Computed properties of In2Ga2As3Sb (Cmm2)

This crystal was derived from In2Ga2P3Sb (Cmm2; itself made from InP by substitution) by replacing P by As.

Our DFT code relaxed the cell in r2SCAN, with our DFT code's soft PAW datasets, plane waves to 500 eV, Gaussian smearing of 0.02 eV. A copy was also relaxed with the hybrid HSE06 (VASP) and PBEsol (our DFT code).

Computing times, on virtual CPUs of a shared Intel Xeon server
Method | k-points | One run
r2SCAN (our DFT code) | 5×5×5 | 3.2 min on 2 CPUs
r2SCAN (VASP) | 5×5×5 | not given
PBEsol (our DFT code) | 5×5×5 | 2.4 min on 2 CPUs
r2SCAN+rVV10 (VASP) | 5×5×5 | not given
HSE06 (VASP) | 3×3×3 | not given
sX-LDA (VASP) | 3×3×3 | not given
One run is the wall time to compute the 8-atom cell from scratch, at fixed geometry with those k-points, plus any analysis of its bands, orbitals and charges, which differs between methods. Semilocal runs correct the energies, forces and stresses of HSE06 (VASP) and sX-LDA (VASP) for a coarse k-mesh, and a single run's time leaves them out.

Spin-orbit coupling is left out of the properties listed below, though the crystal holds Sb. The HSE06 k-mesh is coarse, which can put its gap about 0.1 eV off.

data_In2Ga2As3Sb
_symmetry_space_group_name_H-M 'Cmm2'
_symmetry_Int_Tables_number 35
_cell_length_a 8.449
_cell_length_b 8.492
_cell_length_c 6.044
_cell_angle_alpha 90
_cell_angle_beta 90
_cell_angle_gamma 90
loop_
_atom_site_label
_atom_site_fract_x
_atom_site_fract_y
_atom_site_fract_z
As1 0.25 0.25 0.7684
As2 0 0.5 0.229
Ga1 0 0.2585 0.9927
In1 0.2582 0 0.5091
Sb1 0 0 0.2307

In has 3 As at 2.64 to 2.65 and 1 Sb at 2.75 Å; Ga has 3 As at 2.50 to 2.51 and 1 Sb at 2.62 Å.

Property | r2SCAN | HSE06 | PBEsol
Band gap (eV) | 0.00 | 0.30 | 0.00
Formation energy (eV/atom) | −0.333 | −0.332 | −0.178
Volume per atom (Å³) | 27.10 | 27.10 | 26.84
Harmonic-mean electron mass (m_e) | n/a | 0.027 | n/a
Harmonic-mean hole mass (m_e) | n/a | 0.06 | n/a

It has no band gap in r2SCAN. The tight-binding model GFN1-xTB has no result, as it failed a test of convergence.

At 0 K, r2SCAN finds no imaginary vibration at the zone centre, though local-orbital optB88-vdW in the program CP2K finds it unstable, with imaginary vibration at the zone centre (down to 65i cm⁻¹).